Relaxed structures: LaIrZn

In LaIrZn, every Ir atom was replaced by Co, Pt or Au. Each began in the structure of LaIrZn, and the atoms and the lattice relaxed within its symmetry.

LaIrZn (P-6m2), relaxed in WC (Quantum ESPRESSO):
{"group": "P-6m2", "cell": {"a": 4.32, "c": 3.959}, "sites": [["Ir", "1d", "1/3", "2/3", 0.5], ["La", "1a", 0, 0, 0], ["Zn", "1f", "2/3", "1/3", 0.5]]}

LaIrZn (P-6m2), relaxed in LAK (VASP):
{"group": "P-6m2", "cell": {"a": 4.408, "c": 4.119}, "sites": [["Ir", "1d", "1/3", "2/3", 0.5], ["La", "1a", 0, 0, 0], ["Zn", "1f", "2/3", "1/3", 0.5]]}

LaIrZn (P-6m2), relaxed in TM (VASP):
{"group": "P-6m2", "cell": {"a": 4.335, "c": 3.948}, "sites": [["Ir", "1d", "1/3", "2/3", 0.5], ["La", "1a", 0, 0, 0], ["Zn", "1f", "2/3", "1/3", 0.5]]}

LaCoZn (P-6m2), relaxed in PBEsol (our DFT code):
{"group": "P-6m2", "cell": {"a": 4.164, "c": 3.959}, "sites": [["Co", "1d", "1/3", "2/3", 0.5], ["La", "1a", 0, 0, 0], ["Zn", "1f", "2/3", "1/3", 0.5]]}

LaCoZn (P-6m2), relaxed in WC (Quantum ESPRESSO):
{"group": "P-6m2", "cell": {"a": 4.161, "c": 3.966}, "sites": [["Co", "1d", "1/3", "2/3", 0.5], ["La", "1a", 0, 0, 0], ["Zn", "1f", "2/3", "1/3", 0.5]]}

LaCoZn (P-6m2), relaxed in LAK (VASP) (doubtful: a missing or small moment may come from starting with too little spin, or none):
{"group": "P-6m2", "cell": {"a": 4.295, "c": 4.134}, "sites": [["Co", "1d", "1/3", "2/3", 0.5], ["La", "1a", 0, 0, 0], ["Zn", "1f", "2/3", "1/3", 0.5]]}

LaCoZn (P-6m2), relaxed in HSE06 (our DFT code) (doubtful: a missing or small moment may come from starting with too little spin, or none):
{"group": "P-6m2", "cell": {"a": 4.213, "c": 4.021}, "sites": [["Co", "1d", "1/3", "2/3", 0.5], ["La", "1a", 0, 0, 0], ["Zn", "1f", "2/3", "1/3", 0.5]]}

LaPtZn (P-6m2), relaxed in WC (Quantum ESPRESSO):
{"group": "P-6m2", "cell": {"a": 4.414, "c": 3.855}, "sites": [["La", "1a", 0, 0, 0], ["Pt", "1d", "1/3", "2/3", 0.5], ["Zn", "1f", "2/3", "1/3", 0.5]]}

LaPtZn (P-6m2), relaxed in LAK (VASP):
{"group": "P-6m2", "cell": {"a": 4.516, "c": 4.01}, "sites": [["La", "1a", 0, 0, 0], ["Pt", "1d", "1/3", "2/3", 0.5], ["Zn", "1f", "2/3", "1/3", 0.5]]}

LaPtZn (P-6m2), relaxed in TM (VASP):
{"group": "P-6m2", "cell": {"a": 4.429, "c": 3.846}, "sites": [["La", "1a", 0, 0, 0], ["Pt", "1d", "1/3", "2/3", 0.5], ["Zn", "1f", "2/3", "1/3", 0.5]]}

LaPtZn (P-6m2), relaxed in HSE06 (our DFT code):
{"group": "P-6m2", "cell": {"a": 4.461, "c": 3.934}, "sites": [["La", "1a", 0, 0, 0], ["Pt", "1d", "1/3", "2/3", 0.5], ["Zn", "1f", "2/3", "1/3", 0.5]]}

LaPtZn (P-6m2), relaxed in rev-vdW-DF2 (CP2K):
{"group": "P-6m2", "cell": {"a": 4.469, "c": 3.919}, "sites": [["La", "1a", 0, 0, 0], ["Pt", "1d", "1/3", "2/3", 0.5], ["Zn", "1f", "2/3", "1/3", 0.5]]}

LaAuZn (P-6m2), relaxed in r2SCAN (our DFT code):
{"group": "P-6m2", "cell": {"a": 4.614, "c": 3.804}, "sites": [["Au", "1d", "1/3", "2/3", 0.5], ["La", "1a", 0, 0, 0], ["Zn", "1f", "2/3", "1/3", 0.5]]}

LaAuZn (P-6m2), relaxed in PBEsol (our DFT code):
{"group": "P-6m2", "cell": {"a": 4.592, "c": 3.67}, "sites": [["Au", "1d", "1/3", "2/3", 0.5], ["La", "1a", 0, 0, 0], ["Zn", "1f", "2/3", "1/3", 0.5]]}

LaAuZn (P-6m2), relaxed in WC (Quantum ESPRESSO):
{"group": "P-6m2", "cell": {"a": 4.593, "c": 3.679}, "sites": [["Au", "1d", "1/3", "2/3", 0.5], ["La", "1a", 0, 0, 0], ["Zn", "1f", "2/3", "1/3", 0.5]]}

LaAuZn (P-6m2), relaxed in LAK (VASP):
{"group": "P-6m2", "cell": {"a": 4.706, "c": 3.882}, "sites": [["Au", "1d", "1/3", "2/3", 0.5], ["La", "1a", 0, 0, 0], ["Zn", "1f", "2/3", "1/3", 0.5]]}

LaAuZn (P-6m2), relaxed in TM (VASP):
{"group": "P-6m2", "cell": {"a": 4.614, "c": 3.655}, "sites": [["Au", "1d", "1/3", "2/3", 0.5], ["La", "1a", 0, 0, 0], ["Zn", "1f", "2/3", "1/3", 0.5]]}

LaAuZn (P-6m2), relaxed in HSE06 (our DFT code):
{"group": "P-6m2", "cell": {"a": 4.683, "c": 3.695}, "sites": [["Au", "1d", "1/3", "2/3", 0.5], ["La", "1a", 0, 0, 0], ["Zn", "1f", "2/3", "1/3", 0.5]]}

LaCoZn (P-6m2), held on the lattice of LaIrZn, spin-polarized, relaxed in r2SCAN (our DFT code):
{"group": "P-6m2", "cell": {"a": 4.333, "c": 4.057}, "sites": [["Co", "1d", "1/3", "2/3", 0.5], ["La", "1a", 0, 0, 0], ["Zn", "1f", "2/3", "1/3", 0.5]]}

LaCoZn (P-6m2), held on the lattice of LaIrZn, spin-polarized, relaxed in PBEsol (our DFT code):
{"group": "P-6m2", "cell": {"a": 4.314, "c": 3.952}, "sites": [["Co", "1d", "1/3", "2/3", 0.5], ["La", "1a", 0, 0, 0], ["Zn", "1f", "2/3", "1/3", 0.5]]}

LaCoZn (P-6m2), held on the lattice of LaIrZn, spin-polarized, relaxed in WC (Quantum ESPRESSO):
{"group": "P-6m2", "cell": {"a": 4.32, "c": 3.959}, "sites": [["Co", "1d", "1/3", "2/3", 0.5], ["La", "1a", 0, 0, 0], ["Zn", "1f", "2/3", "1/3", 0.5]]}

LaCoZn (P-6m2), held on the lattice of LaIrZn, spin-polarized, relaxed in LAK (VASP):
{"group": "P-6m2", "cell": {"a": 4.408, "c": 4.12}, "sites": [["Co", "1d", "1/3", "2/3", 0.5], ["La", "1a", 0, 0, 0], ["Zn", "1f", "2/3", "1/3", 0.5]]}

LaCoZn (P-6m2), held on the lattice of LaIrZn, spin-polarized, relaxed in TM (VASP):
{"group": "P-6m2", "cell": {"a": 4.338, "c": 3.944}, "sites": [["Co", "1d", "1/3", "2/3", 0.5], ["La", "1a", 0, 0, 0], ["Zn", "1f", "2/3", "1/3", 0.5]]}

LaCoZn (P-6m2), held on the lattice of LaIrZn, spin-polarized, relaxed in HSE06 (our DFT code):
{"group": "P-6m2", "cell": {"a": 4.359, "c": 4.009}, "sites": [["Co", "1d", "1/3", "2/3", 0.5], ["La", "1a", 0, 0, 0], ["Zn", "1f", "2/3", "1/3", 0.5]]}
